Relaxed structures from a DFT study of interstitial B in HfSiO4 (I41/amd)

They can include metastable forms and reference structures, such as a clean host or a free molecule. Learned potentials proposed many of the starting structures, and made any amorphous part.

A periodic cell (BHf16O64Si16, charge -1), relaxed in DD-RSH-CAM:
97
Lattice="6.5812 -6.5812 5.9708 6.5812 6.5812 5.9708 -6.5812 -6.5812 5.9708" pbc="T T T"
O -1.303 -2.036 2.735
O 1.296 -2.013 2.731
Si -0.007 -1.529 3.602
Hf 3.28 1.668 3.753
O 3.274 -0.439 4.13
O 3.369 -2.861 4.166
O 0 -2.757 4.809
O -0.007 -0.369 4.763
Hf 0 -4.849 5.218
Si 3.309 -1.641 5.212
O -4.508 -4.924 5.612
O 4.511 -4.93 5.616
O 4.505 1.618 5.636
O -2.101 -4.938 5.656
O 2.102 -4.94 5.656
O 2.102 1.612 5.681
O 2.103 -1.627 6.272
O 4.505 -1.624 6.298
O 6.606 -6.449 6.535
Hf -0.001 -1.643 6.636
Si -3.328 -4.937 6.711
Si 3.328 -4.938 6.712
Hf 6.58 -1.666 6.706
Si 3.311 1.619 6.731
Hf 6.58 4.7 6.857
O -0.001 -6.117 7.135
O 0 -3.726 7.093
O 6.58 -3.712 7.127
O 6.583 2.672 7.086
O 6.58 0.344 7.168
O -3.397 -6.132 7.804
O 3.398 -6.131 7.808
O -3.315 -3.73 7.783
O 3.312 -3.73 7.782
O 3.315 0.425 7.81
O 3.297 2.83 7.787
B 6.567 -6.433 7.869
Hf -3.298 -8.262 8.209
Hf 3.297 -8.263 8.209
Si -0.001 -4.905 8.191
Hf 3.276 -1.656 8.204
Si 6.581 1.544 8.232
Si 6.573 -4.652 8.426
O -1.217 -1.762 8.53
O 1.213 -1.757 8.532
O -1.205 -8.203 8.612
O 1.203 -8.203 8.613
O 5.371 -1.653 8.66
O 7.789 -1.654 8.658
O -1.208 -4.91 9.265
O 1.205 -4.91 9.266
O 5.374 1.62 9.296
O 7.787 1.622 9.297
O 5.343 -4.561 9.464
O 7.812 -4.575 9.457
Si -0.003 -1.646 9.597
Si -0.001 -8.21 9.686
Hf 3.297 -4.912 9.725
Si 6.581 -1.592 9.728
Hf 3.283 1.652 9.707
Hf 9.878 1.652 9.708
O 3.205 -9.442 10.136
O 3.307 -7.021 10.101
O 3.24 -2.844 10.134
O 9.92 -2.845 10.136
O 3.241 -0.44 10.127
O 9.919 -0.44 10.126
O -0.01 -0.229 10.24
O -0.002 -6.994 10.75
O -0.001 -9.399 10.768
O -0.002 -2.788 10.755
O 6.581 -0.367 10.776
O 6.584 -2.744 10.862
Hf 0.002 -11.532 11.059
Si 3.268 -8.222 11.183
Hf -0.001 -4.942 11.155
Si 3.255 -1.641 11.207
Si 9.907 -1.64 11.207
Hf 6.579 -4.857 11.267
O 2.074 -4.965 11.607
O 4.476 -4.967 11.654
O 4.474 -8.212 12.242
O 2.073 -8.204 12.269
O 2.073 -1.696 12.298
O 11.092 -1.687 12.297
O 4.476 -1.613 12.269
O 8.688 -1.612 12.271
Si 3.266 -4.961 12.703
Hf 6.582 -1.592 12.681
O 6.579 -6.125 13.108
O 6.582 -3.702 13.088
O 3.263 -6.157 13.781
O 3.278 -3.752 13.76
Hf 3.301 -8.237 14.175
Si 6.58 -4.909 14.163
O 5.347 -4.802 15.188
O 7.812 -4.806 15.188

A periodic cell (BHf16O64Si16, charge -2, net moment 1 μB), relaxed in DD-RSH-CAM:
97
Lattice="6.5812 -6.5812 5.9708 6.5812 6.5812 5.9708 -6.5812 -6.5812 5.9708" pbc="T T T"
O -1.181 -1.617 2.662
O 1.225 -1.615 2.672
Si 0.017 -1.631 3.738
Hf 3.336 1.712 3.727
O 3.28 -2.77 4.202
O 3.329 -0.382 4.171
O 0.023 -2.828 4.824
O 0.013 -0.427 4.797
Hf -0.009 -4.914 5.254
Si 3.323 -1.563 5.261
O 2.174 1.691 5.602
O 4.568 1.689 5.642
O -4.485 -4.908 5.66
O -2.069 -4.893 5.686
O 2.046 -4.883 5.783
O 4.463 -4.878 5.793
O 2.118 -1.612 6.331
O 4.529 -1.599 6.329
Hf 0.034 -1.598 6.73
Hf 6.652 -1.627 6.724
Si 3.361 1.688 6.705
Hf 6.609 4.963 6.731
Si -3.3 -4.884 6.753
Si 3.26 -4.892 6.849
O 6.512 0.477 7.139
O 0.013 -6.119 7.158
O 6.569 -6.117 7.159
O 0.012 -3.695 7.161
O 6.529 -3.692 7.173
O 6.617 2.884 7.172
O -3.28 -6.115 7.805
O -3.247 -3.686 7.838
O 3.342 0.485 7.789
O 3.366 2.903 7.764
O 3.281 -6.117 7.882
O 3.281 -3.676 7.888
Hf -3.278 -8.255 8.223
Hf 3.314 -8.198 8.243
Si 0.023 -4.908 8.227
Si 6.573 -4.905 8.225
Hf 3.334 -1.595 8.242
Si 6.601 1.66 8.229
O -1.181 -8.207 8.628
O 7.8 -1.651 8.631
O -1.154 -1.613 8.635
O 5.397 -1.582 8.645
O 1.227 -8.239 8.653
O 1.25 -1.614 8.66
O -1.167 -4.921 9.306
O 1.232 -4.909 9.293
O 5.386 -4.92 9.326
O 7.795 -4.904 9.284
O 7.767 1.632 9.344
O 5.397 1.679 9.31
Si 0.013 -8.226 9.717
Si 0.035 -1.616 9.721
Si 6.604 -1.611 9.706
Hf 3.348 1.687 9.744
Hf 3.305 -4.894 9.834
Hf 9.846 1.741 9.916
O 3.424 -9.401 10.094
O 3.363 -2.788 10.139
O 3.244 -7.01 10.179
O 9.913 -2.814 10.163
O 3.338 -0.395 10.154
O 9.787 -0.4 10.168
O -0.06 -9.43 10.777
O 0.069 -7.015 10.79
O 0.012 -2.827 10.792
O 6.585 -2.817 10.767
O 0.073 -0.442 10.829
O 6.602 -0.418 10.802
Hf -0.08 -11.507 11.179
Si 3.287 -8.241 11.222
Hf 0.085 -4.908 11.217
Hf 6.628 -4.916 11.183
Si 3.324 -1.607 11.225
Si 9.881 -1.612 11.218
O 2.144 -4.72 11.58
O 4.525 -4.978 11.7
O 2.054 -8.579 12.178
O 4.512 -8.166 12.287
O 2.112 -1.598 12.287
O 4.523 -1.636 12.303
O 8.691 -1.604 12.31
O 11.1 -1.569 12.283
Hf 6.615 -1.633 12.696
Si 3.304 -5.065 12.836
O 6.897 -6.12 12.991
O 6.816 -3.69 12.996
O 2.539 -6.458 13.161
O 3.143 -3.725 13.802
Si 6.847 -4.904 14.084
Hf 3.314 -8.03 14.153
O 4.292 -5.757 14.263
B 5.296 -5.137 15.053
O 7.964 -4.82 15.237

A periodic cell (BHf16O64Si16, charge -3), relaxed in DD-RSH-CAM:
97
Lattice="6.5812 -6.5812 5.9708 6.5812 6.5812 5.9708 -6.5812 -6.5812 5.9708" pbc="T T T"
O -1.181 -1.616 2.672
O 1.229 -1.616 2.681
Si 0.02 -1.629 3.743
Hf 3.326 1.72 3.719
O 3.278 -2.756 4.2
O 3.332 -0.375 4.17
O 0.025 -2.826 4.827
O 0.015 -0.428 4.801
Hf 0.005 -4.913 5.25
Si 3.324 -1.554 5.262
O -4.456 -4.912 5.624
O 2.167 1.697 5.611
O 4.561 1.686 5.64
O -2.048 -4.893 5.699
O 2.05 -4.874 5.775
O 4.462 -4.839 5.785
O 2.116 -1.602 6.327
O 4.525 -1.59 6.333
Si -3.304 -4.886 6.742
Hf 6.661 -1.652 6.728
Hf 0.036 -1.592 6.736
Si 3.358 1.693 6.708
Hf 6.623 4.982 6.739
Si 3.261 -4.881 6.84
O 6.495 0.479 7.139
O 0.023 -6.118 7.163
O 6.552 -6.118 7.172
O 0.017 -3.695 7.165
O 6.617 2.887 7.178
O 6.521 -3.629 7.26
O -3.28 -6.12 7.798
O -3.246 -3.695 7.837
O 3.337 0.49 7.791
O 3.383 2.915 7.754
O 3.287 -6.109 7.869
O 3.278 -3.671 7.886
Hf -3.273 -8.255 8.228
Hf 3.321 -8.197 8.237
Si 0.025 -4.907 8.229
Si 6.568 -4.897 8.215
Hf 3.339 -1.587 8.24
Si 6.597 1.659 8.229
O -1.176 -8.198 8.633
O -1.155 -1.628 8.642
O 7.805 -1.621 8.64
O 1.228 -8.24 8.656
O 1.248 -1.613 8.654
O 5.389 -1.554 8.668
O -1.171 -4.928 9.3
O 1.235 -4.91 9.291
O 5.384 -4.927 9.337
O 7.791 -4.92 9.29
O 7.769 1.626 9.336
O 5.396 1.682 9.315
Si 0.017 -8.22 9.727
Si 0.038 -1.618 9.727
Si 6.609 -1.603 9.708
Hf 3.308 -4.888 9.83
Hf 3.335 1.691 9.759
Hf 9.889 1.747 9.905
O 3.434 -9.393 10.091
O 3.369 -2.784 10.14
O 3.242 -7.009 10.176
O 9.912 -2.821 10.172
O 3.332 -0.4 10.159
O 9.757 -0.403 10.174
O -0.047 -9.399 10.805
O 0.075 -6.995 10.782
O 0.001 -2.851 10.778
O 6.595 -2.814 10.765
O 6.606 -0.418 10.813
O 0.174 -0.512 10.887
Hf -0.184 -11.564 10.972
Si 3.291 -8.24 11.222
Hf 0.082 -4.906 11.225
Hf 6.628 -4.914 11.183
Si 3.329 -1.61 11.23
Si 9.879 -1.614 11.217
O 2.148 -4.698 11.576
O 4.519 -4.98 11.697
O 2.071 -8.59 12.183
O 4.517 -8.151 12.282
O 2.137 -1.63 12.312
O 4.535 -1.636 12.302
O 8.694 -1.612 12.316
O 11.103 -1.558 12.275
Hf 6.621 -1.638 12.7
Si 3.303 -5.073 12.836
O 6.873 -6.107 12.988
O 6.766 -3.697 13.006
O 2.496 -6.452 13.115
O 3.167 -3.737 13.81
Si 6.785 -4.909 14.115
Hf 3.31 -7.987 14.153
O 4.269 -5.835 14.227
B 5.292 -5.3 15.1
O 7.974 -4.771 15.193

A periodic cell (BHf16O64Si16, charge -1), relaxed in HSE06:
97
Lattice="6.5812 -6.5812 5.9708 6.5812 6.5812 5.9708 -6.5812 -6.5812 5.9708" pbc="T T T"
O -1.227 -1.671 2.636
O 1.193 -1.649 2.665
Si -0.027 -1.665 3.719
Hf 3.353 1.645 3.737
O 3.253 -2.877 4.123
O 3.328 -0.457 4.149
O -0.031 -2.865 4.815
O -0.037 -0.448 4.771
Si 3.298 -1.684 5.214
Hf -0.009 -4.934 5.272
O -4.471 -4.936 5.649
O 2.188 1.641 5.553
O 4.577 1.645 5.646
O -2.057 -4.935 5.664
O 2.139 -4.935 5.657
O 4.715 -4.925 6.175
O 2.084 -1.698 6.282
O 4.503 -1.696 6.299
Si -3.274 -4.934 6.734
Hf 6.586 -1.653 6.708
Hf 0.02 -1.636 6.7
Si 3.343 1.645 6.694
Hf 6.587 4.945 6.713
Si 3.288 -4.932 6.818
O 6.562 0.433 7.124
O 6.56 2.859 7.124
O 6.72 -6.175 7.199
O 0.028 -6.15 7.156
O 0.028 -3.719 7.157
O 6.725 -3.693 7.2
O -3.263 -6.147 7.807
O -3.264 -3.724 7.809
O 3.277 0.43 7.766
O 3.278 2.863 7.763
O 3.173 -6.155 7.884
O 3.167 -3.712 7.887
Hf -3.322 -8.232 8.213
Hf 3.278 -8.211 8.216
Si 0.034 -4.935 8.231
Si 6.611 -4.934 8.223
Hf 3.278 -1.658 8.213
Si 6.476 1.646 8.189
O -1.204 -8.344 8.61
O 1.212 -8.247 8.638
O 1.211 -1.622 8.637
O 5.354 -1.617 8.606
O 7.773 -1.635 8.633
O -1.205 -1.53 8.614
O -1.182 -4.935 9.29
O 1.222 -4.936 9.329
O 5.385 -4.932 9.277
O 7.826 -4.936 9.302
O 5.272 1.647 9.256
O 7.608 1.643 9.342
Hf 9.63 1.647 9.565
Si -0.004 -8.264 9.707
Si -0.003 -1.608 9.71
Si 6.554 -1.622 9.689
Hf 3.261 1.648 9.714
Hf 3.298 -4.935 9.784
O 3.312 -9.447 10.12
O 3.312 -7.032 10.145
O 3.309 -2.836 10.145
O 9.907 -2.836 10.122
O 3.313 -0.422 10.119
O 9.823 -0.417 10.092
O 6.546 -2.839 10.74
O 0.001 -9.457 10.803
O -0.005 -7.031 10.765
O -0.002 -2.842 10.767
O 0.008 -0.42 10.808
O 6.549 -0.424 10.787
Hf 6.663 -4.935 11.124
Si 3.295 -8.244 11.207
Hf 0.096 -4.938 11.201
Si 3.294 -1.624 11.207
Si 9.878 -1.607 11.185
Hf -0.011 -11.518 11.322
O 2.181 -4.936 11.614
O 4.584 -4.929 11.656
O 2.067 -8.31 12.254
O 4.503 -8.204 12.292
O 4.502 -1.667 12.292
O 2.068 -1.555 12.255
O 8.667 -1.588 12.256
O 11.085 -1.592 12.267
Hf 6.602 -1.649 12.673
Si 3.426 -4.928 12.831
O 6.953 -6.177 12.936
O 6.97 -3.687 12.927
O 2.91 -6.239 13.693
O 2.886 -3.626 13.69
Si 6.855 -4.927 13.962
Hf 3.26 -8.221 14.182
B 5.066 -4.921 14.485
O 7.786 -4.935 15.277
O 5.066 -4.962 15.829

A periodic cell (BHf16O64Si16, charge -1), relaxed in DD-RSH-CAM:
97
Lattice="6.5812 -6.5812 5.9708 6.5812 6.5812 5.9708 -6.5812 -6.5812 5.9708" pbc="T T T"
O -1.219 -1.669 2.639
O 1.187 -1.653 2.662
Si -0.025 -1.666 3.719
Hf 3.35 1.646 3.739
O 3.249 -2.867 4.122
O 3.323 -0.462 4.149
O -0.025 -2.86 4.812
O -0.03 -0.455 4.768
Si 3.296 -1.682 5.213
Hf -0.007 -4.934 5.263
O 2.191 1.642 5.558
O 4.564 1.645 5.644
O -4.461 -4.935 5.65
O -2.06 -4.934 5.668
O 2.151 -4.934 5.671
O 4.711 -4.927 6.19
O 2.091 -1.694 6.283
O 4.496 -1.695 6.294
Si -3.273 -4.935 6.734
Hf 6.586 -1.65 6.713
Hf 0.021 -1.636 6.694
Si 3.342 1.646 6.694
Hf 6.587 4.94 6.712
Si 3.292 -4.933 6.831
O 6.559 0.439 7.125
O 6.557 2.853 7.126
O 6.714 -6.169 7.203
O 0.028 -6.142 7.154
O 0.028 -3.727 7.154
O 6.719 -3.701 7.204
O -3.266 -6.139 7.807
O -3.267 -3.73 7.807
O 3.282 0.435 7.76
O 3.283 2.858 7.759
O 3.176 -6.151 7.893
O 3.171 -3.717 7.895
Hf -3.324 -8.232 8.21
Hf 3.283 -8.213 8.215
Si 0.031 -4.935 8.227
Si 6.611 -4.934 8.227
Hf 3.282 -1.656 8.217
Si 6.481 1.646 8.189
O -1.195 -8.337 8.612
O 1.206 -8.248 8.636
O 1.206 -1.621 8.635
O 5.361 -1.619 8.61
O 7.768 -1.632 8.631
O -1.196 -1.536 8.615
O -1.178 -4.935 9.285
O 1.208 -4.936 9.327
O 5.394 -4.934 9.28
O 7.819 -4.936 9.303
O 5.28 1.647 9.251
O 7.612 1.644 9.334
Hf 9.631 1.646 9.565
Si -0.001 -8.265 9.707
Si 0 -1.607 9.707
Si 6.557 -1.621 9.688
Hf 3.269 1.647 9.71
Hf 3.299 -4.933 9.786
O 3.311 -9.44 10.121
O 3.307 -7.039 10.147
O 3.305 -2.83 10.148
O 9.903 -2.83 10.123
O 3.312 -0.428 10.121
O 9.821 -0.425 10.094
O 6.553 -2.832 10.736
O 0.006 -9.448 10.803
O -0.003 -7.039 10.763
O -0.002 -2.834 10.762
O 0.012 -0.426 10.807
O 6.555 -0.428 10.783
Hf 6.658 -4.934 11.12
Si 3.296 -8.244 11.207
Hf 0.077 -4.935 11.206
Si 3.295 -1.624 11.207
Si 9.876 -1.609 11.184
Hf -0.013 -11.518 11.335
O 2.167 -4.937 11.601
O 4.568 -4.93 11.666
O 2.076 -8.305 12.255
O 4.495 -8.209 12.291
O 4.495 -1.662 12.29
O 2.075 -1.559 12.255
O 8.672 -1.592 12.256
O 11.078 -1.592 12.263
Hf 6.602 -1.651 12.662
Si 3.39 -4.929 12.807
O 6.939 -6.17 12.927
O 6.953 -3.695 12.921
O 2.925 -6.23 13.69
O 2.904 -3.635 13.686
Si 6.865 -4.928 13.955
Hf 3.258 -8.22 14.185
B 5.083 -4.922 14.523
O 7.799 -4.934 15.257
O 5.064 -4.959 15.856

A periodic cell (BHf16O64Si16, charge +2, atomic moments summing to 0.7 μB), relaxed in r2SCAN:
97
Lattice="6.5812 -6.5812 5.9708 6.5812 6.5812 5.9708 -6.5812 -6.5812 5.9708" pbc="T T T"
B 1.593 0.273 2.418
O -1.151 -1.664 2.616
O 1.286 -1.132 2.76
Si -0.039 -1.575 3.772
Hf 3.416 1.724 3.872
O 3.242 -2.828 4.117
O 3.405 -0.393 4.158
O 0.086 -2.847 4.752
O -0.099 -0.407 4.876
Hf -0.022 -4.952 5.225
Si 3.305 -1.619 5.228
O -4.578 -4.928 5.641
O 4.431 -4.84 5.586
O -2.119 -5.015 5.71
O 2.031 -4.954 5.652
O 2.091 1.656 5.661
O 4.53 1.705 5.691
O 4.512 -1.671 6.315
O 2.075 -1.606 6.289
Hf 6.497 4.92 6.602
Si -3.377 -4.901 6.71
Si 3.261 -4.928 6.717
Hf 0.005 -1.653 6.728
Hf 6.578 -1.652 6.743
Si 3.289 1.653 6.763
O 6.141 -6.166 6.961
O -0.008 -6.168 7.144
O -0.014 -3.732 7.109
O 6.618 -3.746 7.147
O 6.561 0.445 7.136
O 6.632 2.899 7.176
O -3.627 -6.199 7.819
O 3.303 -6.155 7.789
O 3.283 -3.725 7.811
O 3.299 0.427 7.821
O 3.275 2.866 7.833
O -3.297 -3.773 7.858
Si 6.488 -5.031 8.106
Hf -3.163 -8.354 8.221
Hf 3.293 -8.23 8.23
Si 0.019 -4.939 8.202
Hf 3.292 -1.653 8.22
Si 6.561 1.654 8.229
O -1.181 -8.23 8.627
O 1.235 -8.229 8.636
O -1.232 -1.675 8.612
O 1.212 -1.686 8.599
O 5.359 -1.659 8.634
O 7.796 -1.642 8.625
O 7.869 -5.188 9.301
O -1.206 -4.961 9.285
O 1.224 -4.934 9.292
O 5.414 -4.948 9.314
O 7.779 1.622 9.303
O 5.346 1.652 9.319
Si 0.035 -8.223 9.725
Hf 3.301 -4.937 9.693
Si -0.005 -1.673 9.668
Si 6.579 -1.66 9.705
Hf 3.263 1.626 9.719
Hf 9.83 1.628 9.723
O 3.307 -9.459 10.131
O 3.32 -7.022 10.116
O 3.283 -2.877 10.139
O 9.833 -2.843 10.13
O 3.245 -0.444 10.141
O 9.868 -0.421 10.124
O -0.001 -0.45 10.732
O -0.011 -9.436 10.797
O 0.011 -7.004 10.795
O -0.031 -2.881 10.767
O 6.622 -2.895 10.767
O 6.563 -0.45 10.797
Hf -0.074 -11.51 11.15
Si 3.296 -8.239 11.202
Hf 0.042 -4.954 11.22
Si 3.25 -1.662 11.219
Si 9.832 -1.625 11.202
Hf 6.552 -4.934 11.262
O 2.079 -4.961 11.608
O 4.504 -4.931 11.624
O 4.507 -8.267 12.285
O 2.076 -8.239 12.28
O 2.043 -1.685 12.324
O 11.05 -1.705 12.264
O 4.485 -1.649 12.302
O 8.638 -1.628 12.292
Si 3.284 -4.973 12.69
Hf 6.602 -1.642 12.678
O 6.572 -6.152 13.123
O 6.56 -3.716 13.108
O 3.288 -6.175 13.772
O 3.263 -3.752 13.775
Hf 3.281 -8.228 14.17
Si 6.565 -4.932 14.191
O 5.334 -4.92 15.253
O 7.777 -4.93 15.263

A periodic cell (BHf16O64Si16, atomic moments summing to 0.7 μB), relaxed in r2SCAN:
97
Lattice="6.5812 -6.5812 5.9708 6.5812 6.5812 5.9708 -6.5812 -6.5812 5.9708" pbc="T T T"
O 0.631 0.242 0.803
O 1.209 -1.695 2.647
O -1.247 -1.838 2.7
Si -0.006 -1.67 3.728
Hf 3.252 1.63 3.721
O 3.272 -0.446 4.13
O 3.314 -2.887 4.164
O 0.045 -2.86 4.839
O -0.044 -0.407 4.761
Hf 0.028 -4.935 5.246
Si 3.294 -1.655 5.223
O 2.129 -4.964 5.647
O -4.441 -4.828 5.558
O 4.498 1.617 5.631
O 4.593 -5.004 5.686
O -2.039 -4.943 5.655
O 2.068 1.608 5.654
O 2.076 -1.636 6.296
O 4.511 -1.648 6.304
Hf 6.603 4.767 6.642
Si 3.342 -4.958 6.734
Si -3.285 -4.939 6.702
Hf -0.003 -1.664 6.696
Hf 6.581 -1.651 6.714
Si 3.29 1.617 6.721
O 0.018 -6.155 7.135
O 0.017 -3.734 7.135
O 6.607 -3.691 7.124
O 6.597 2.771 7.109
O 6.573 0.382 7.15
B 6.155 -6.288 7.541
O -3.331 -6.17 7.768
O 3.336 -6.157 7.838
O -3.312 -3.741 7.8
O 3.304 -3.727 7.788
O 3.311 0.408 7.807
O 3.281 2.835 7.796
Hf -3.299 -8.254 8.2
Hf 3.3 -8.25 8.213
Si -0.014 -4.945 8.216
Hf 3.286 -1.662 8.215
Si 6.596 1.594 8.227
Si 6.419 -4.653 8.41
O -1.222 -8.233 8.62
O 1.219 -8.233 8.627
O -1.234 -1.722 8.571
O 1.207 -1.675 8.589
O 7.796 -1.65 8.635
O 5.364 -1.667 8.659
O -1.244 -4.968 9.277
O 1.197 -4.955 9.299
O 5.383 1.641 9.301
O 7.812 1.63 9.302
O 7.735 -4.81 9.36
O 5.282 -4.498 9.532
Si -0.023 -1.693 9.648
Si -0.005 -8.244 9.692
Si 6.592 -1.625 9.728
Hf 3.326 1.644 9.699
Hf 9.883 1.617 9.722
Hf 3.251 -4.93 9.751
O 3.275 -9.444 10.1
O 3.307 -7.01 10.123
O 3.23 -2.858 10.1
O 9.856 -2.887 10.118
O 9.898 -0.459 10.124
O 3.275 -0.43 10.139
O -0.014 -2.916 10.73
O -0.079 -0.455 10.66
O 0.003 -9.463 10.763
O -0.007 -7.035 10.78
O 6.59 -0.396 10.784
O 6.659 -2.798 10.859
Hf 0.077 -11.526 11.111
Si 3.286 -8.236 11.189
Hf -0.021 -4.986 11.182
Si 3.301 -1.668 11.195
Si 9.876 -1.675 11.201
Hf 6.56 -4.9 11.261
O 2.052 -4.964 11.627
O 4.483 -4.983 11.684
O 4.502 -8.252 12.261
O 2.068 -8.232 12.268
O 2.11 -1.799 12.277
O 4.526 -1.658 12.264
O 11.093 -1.73 12.271
O 8.673 -1.626 12.294
Si 3.256 -4.967 12.726
Hf 6.596 -1.629 12.696
O 6.571 -6.176 13.104
O 6.585 -3.725 13.116
O 3.255 -6.183 13.8
O 3.281 -3.753 13.805
Hf 3.279 -8.254 14.176
Si 6.577 -4.957 14.171
O 7.806 -4.956 15.235
O 5.37 -4.935 15.252

A periodic cell (BHf16O64Si16, charge -2, atomic moments summing to 0.6 μB), relaxed in r2SCAN:
97
Lattice="6.5812 -6.5812 5.9708 6.5812 6.5812 5.9708 -6.5812 -6.5812 5.9708" pbc="T T T"
O 0.83 -0.635 2.163
O -1.227 -1.786 2.615
O 1.537 -2.415 3.271
Si 0.129 -1.631 3.583
Hf 3.246 1.678 3.719
O 3.228 -0.414 4.129
O 3.675 -2.895 4.244
O 0.037 -0.398 4.722
O -0.228 -2.801 4.84
Hf -0.03 -4.853 5.203
Si 3.307 -1.652 5.196
O 4.506 -5.005 5.642
O -4.507 -4.865 5.592
O -2.099 -4.929 5.623
O 2.066 -4.86 5.624
O 2.059 1.656 5.644
O 4.484 1.669 5.622
O 2.061 -1.697 6.24
O 4.473 -1.503 6.332
Hf 6.481 4.911 6.506
Hf -0.044 -1.63 6.589
Si -3.317 -4.904 6.7
Si 3.288 -4.923 6.702
Hf 6.539 -1.582 6.675
Si 3.274 1.662 6.71
O -0.012 -6.113 7.109
O -0.028 -3.69 7.123
O 6.459 -3.544 7.14
O 6.548 0.458 7.104
O 6.599 2.849 7.078
B 6.782 -6.22 7.312
O -3.318 -6.104 7.79
O 3.269 -6.128 7.794
O -3.323 -3.675 7.763
O 3.303 -3.697 7.769
O 3.258 0.453 7.792
O 3.255 2.881 7.78
Hf -3.478 -8.205 8.235
Hf 3.313 -8.215 8.198
Si -0.028 -4.912 8.193
Hf 3.263 -1.621 8.18
Si 6.567 1.669 8.194
Si 6.551 -4.683 8.284
O -1.271 -1.649 8.536
O 1.193 -1.649 8.539
O -1.262 -8.178 8.575
O 1.19 -8.215 8.611
O 7.753 -1.596 8.625
O 5.312 -1.57 8.652
O -1.252 -4.923 9.262
O 1.195 -4.922 9.265
O 7.761 1.568 9.287
O 5.33 1.683 9.252
O 5.327 -4.714 9.38
O 7.776 -4.623 9.388
Si -0.042 -1.671 9.577
Si -0.053 -8.238 9.667
Hf 3.279 -4.904 9.694
Si 6.538 -1.578 9.714
Hf 3.261 1.671 9.69
Hf 9.855 1.717 9.694
O 3.241 -9.42 10.102
O 3.282 -6.984 10.084
O 3.246 -2.838 10.078
O 9.843 -2.828 10.086
O 3.208 -0.406 10.11
O 9.826 -0.393 10.088
O -0.052 -2.897 10.646
O -0.056 -0.457 10.643
O -0.044 -6.994 10.736
O -0.027 -9.435 10.764
O 6.535 -2.778 10.82
O 6.537 -0.36 10.781
Hf -0.012 -11.59 11.211
Si 3.251 -8.195 11.166
Hf -0.022 -4.94 11.167
Hf 6.56 -4.891 11.2
Si 3.254 -1.638 11.177
Si 9.786 -1.611 11.159
O 2.054 -4.913 11.586
O 4.476 -4.934 11.616
O 2.03 -8.179 12.241
O 2.033 -1.738 12.235
O 11.003 -1.651 12.225
O 4.471 -1.605 12.231
O 4.442 -8.152 12.258
O 8.594 -1.606 12.253
Si 3.261 -4.911 12.684
Hf 6.513 -1.602 12.69
O 6.568 -6.144 13.057
O 6.55 -3.711 13.102
O 3.226 -6.13 13.748
O 3.308 -3.706 13.765
Hf 3.24 -8.182 14.151
Si 6.55 -4.946 14.165
O 5.326 -4.996 15.221
O 7.773 -4.947 15.234
